Relaxed structures from a DFT study of InP (F-43m) with S on 1.56% of the P sites (3.1×10²⁰ cm⁻³); periodic array of neutral dopants, at the undoped r2SCAN+rVV10 lattice

They can include metastable forms, forms that only their symmetry keeps from distorting, and reference structures, such as a clean host or a free molecule. Many lattices were held, and may come from another functional.

A doped cell (64 In, 63 P and 1 S atoms), relaxed in r2SCAN on the undoped crystal's lattice:
128
Lattice="0 11.7714 11.7714 11.7714 0 11.7714 11.7714 11.7714 0" pbc="T T T"
In 2.941 2.941 0.016
In 5.886 5.886 0.001
In 8.828 8.828 0.001
In 11.773 11.773 0.016
P 1.471 1.471 1.478
P 4.416 4.416 1.472
P 7.357 7.357 1.471
P 10.298 10.298 1.472
In 5.885 2.942 2.944
In 2.942 5.885 2.944
In 8.828 5.886 2.942
In 5.886 8.828 2.942
In 11.772 8.829 2.944
In 8.829 11.772 2.944
In 14.716 11.769 2.947
In 11.769 14.716 2.947
P 4.414 1.472 4.414
P 1.472 4.414 4.414
P 7.356 4.416 4.413
P 4.416 7.356 4.413
P 10.298 7.358 4.413
P 7.358 10.298 4.413
P 13.242 10.3 4.414
P 10.3 13.242 4.414
In 2.942 2.942 5.886
In 8.813 2.941 5.887
In 5.885 5.885 5.886
In 11.773 5.902 5.887
In 2.941 8.813 5.887
In 8.829 8.829 5.886
In 14.716 8.833 5.884
In 5.902 11.773 5.887
In 11.772 11.772 5.886
In 17.653 11.769 5.884
In 8.833 14.716 5.884
In 11.769 17.653 5.884
P 10.301 4.414 7.343
P 4.414 10.301 7.343
P 7.35 1.471 7.357
P 4.414 4.414 7.356
P 1.471 7.35 7.357
P 7.357 7.357 7.354
P 13.243 7.364 7.357
P 10.3 10.3 7.356
P 16.186 10.3 7.358
P 7.364 13.243 7.357
P 13.243 13.243 7.357
P 10.3 16.186 7.358
In 8.826 5.889 8.831
In 14.713 5.902 8.827
In 5.889 8.826 8.831
In 11.769 8.833 8.831
In 17.656 8.829 8.828
In 8.833 11.769 8.831
In 14.714 11.772 8.828
In 20.584 11.773 8.827
In 5.902 14.713 8.827
In 11.772 14.714 8.828
In 17.653 14.716 8.831
In 8.829 17.656 8.828
In 14.716 17.653 8.831
In 11.773 20.584 8.827
In 11.723 2.992 8.877
In 2.992 11.723 8.877
P 10.301 1.457 10.299
P 7.358 4.413 10.299
P 13.257 4.414 10.299
P 4.413 7.358 10.299
P 10.301 7.356 10.299
P 16.187 7.358 10.302
P 1.457 10.301 10.299
P 7.356 10.301 10.299
P 13.244 10.3 10.3
P 19.128 10.298 10.302
P 10.3 13.244 10.3
P 16.186 13.242 10.3
P 4.414 13.257 10.299
P 7.358 16.187 10.302
P 13.242 16.186 10.3
P 10.298 19.128 10.302
In 5.886 5.886 11.772
In 11.769 5.889 11.774
In 8.828 8.828 11.772
In 14.714 8.829 11.771
In 5.889 11.769 11.774
In 11.769 11.769 11.767
In 17.656 11.772 11.771
In 8.829 14.714 11.771
In 14.716 14.716 11.767
In 20.597 14.716 11.774
In 11.772 17.656 11.771
In 14.716 20.597 11.774
P 10.301 4.413 13.242
P 7.357 7.357 13.243
P 13.246 7.357 13.243
P 4.413 10.301 13.242
P 10.301 10.301 13.244
P 16.187 10.298 13.242
P 7.357 13.246 13.243
P 13.243 13.243 13.236
P 19.129 13.24 13.243
P 10.298 16.187 13.242
P 16.185 16.185 13.244
P 13.24 19.129 13.243
In 8.828 5.886 14.714
In 5.886 8.828 14.714
In 11.769 8.826 14.711
In 8.826 11.769 14.711
In 14.713 11.773 14.698
In 11.773 14.713 14.698
In 17.66 14.716 14.711
In 14.716 17.66 14.711
P 10.301 7.358 16.187
P 7.358 10.301 16.187
P 13.257 10.301 16.186
P 16.185 13.229 16.186
P 10.301 13.257 16.186
P 13.229 16.185 16.186
P 19.127 16.185 16.187
P 16.185 19.127 16.187
In 11.723 11.723 17.608
In 14.763 14.763 17.608
In 17.66 17.66 17.655
In 20.597 20.597 17.655
P 10.301 10.301 19.143
S 13.243 13.243 19.129
P 16.185 16.185 19.143
P 19.129 19.129 19.131
